Crystal record: Y2Sc3GaN6 (P3m1)

The starting structure is that of ScN (Fm-3m), with 1/6 of the Sc replaced by Ga and 1/3 of the Sc replaced by Y in one ordered arrangement.

We optimised the atoms and lattice with plane-wave PBEsol in VASP, keeping the symmetry. We then ran the hybrid B3LYP (VASP) and r2SCAN (VASP) on the result. For comparison we relaxed it with the machine-learned potential SevenNet-l3i5.

Computing times, on virtual CPUs of a shared server
Method | k-points | One run
PBEsol (VASP) | 11×11×2 | 2.4 min on 2 CPUs
r2SCAN (VASP) | 11×11×2 | 18 min on 2 CPUs
B3LYP (VASP) | 6×6×1 | 9.6 min on 8 CPUs
SevenNet-l3i5 | n/a | under 1 s on 1 CPU
One run is the wall time to compute the 12-atom cell from scratch, at fixed geometry with those k-points, plus any analysis of its bands, orbitals and charges, which differs between methods.

Property | Method and value
Band gap (eV) | PBEsol gives 0.20, B3LYP gives 1.70, r2SCAN gives 0.65
Formation energy (eV/atom) | PBEsol gives −1.640, SevenNet-l3i5 gives −1.508
Volume per atom (Å³) | PBEsol gives 11.90, SevenNet-l3i5 gives 12.32
Bulk modulus (GPa) | SevenNet-l3i5 gives 181

At 0 K, SevenNet-l3i5 finds no imaginary vibration in a supercell of 48 atoms.

The crystal is trigonal (P3m1). Its primitive cell in POSCAR format:
Y2Sc3GaN6
1.0
1.6224 -2.8101 0
-3.2448 0 0
0 0 -15.6652
N Sc Ga Y
6 3 1 2
Direct
0.6667 0.3333 0.9145
0 0 0.7335
0.3333 0.6667 0.5852
0.6667 0.3333 0.4246
0 0 0.2616
0.3333 0.6667 0.0778
0 0 0.997
0 0 0.5073
0.3333 0.6667 0.3441
0.6667 0.3333 0.6606
0.3333 0.6667 0.8232
0.6667 0.3333 0.1705

Y has 6 N at 2.34 to 2.37 Å; Sc has 6 N at 2.24 to 2.28 Å; Ga has 6 N at 2.19 to 2.21 Å.